Relaxed structures: ScIn2AlO6

In ScIn2AlO6, a fraction x of the In atoms was replaced by Ga. Every composition used one cell of 10 atoms with 2 of these sites, and the atoms and the lattice relaxed.

ScInGaAlO6 (R3), relaxed in PBEsol (VASP):
{"group": "R3", "cell": {"a": 5.169, "c": 13.75}, "sites": [["Al", "3a", 0, 0, 0.1495], ["Ga", "3a", 0, 0, 0.3586], ["In", "3a", 0, 0, 0.8608], ["O", "9b", 0.0165, 0.3346, 0.7484], ["O", "9b", 0.0212, 0.7314, 0.2465], ["Sc", "3a", 0, 0, 0.6465]]}

ScGa2AlO6 (R3), relaxed in PBEsol (VASP):
{"group": "R3", "cell": {"a": 5.025, "c": 13.601}, "sites": [["Al", "3a", 0, 0, 0.1514], ["Ga", "3a", 0, 0, 0.3603], ["Ga", "3a", 0, 0, 0.853], ["O", "9b", 0.011, 0.3215, 0.7519], ["O", "9b", 0.0489, 0.6809, 0.9125], ["Sc", "3a", 0, 0, 0.642]]}
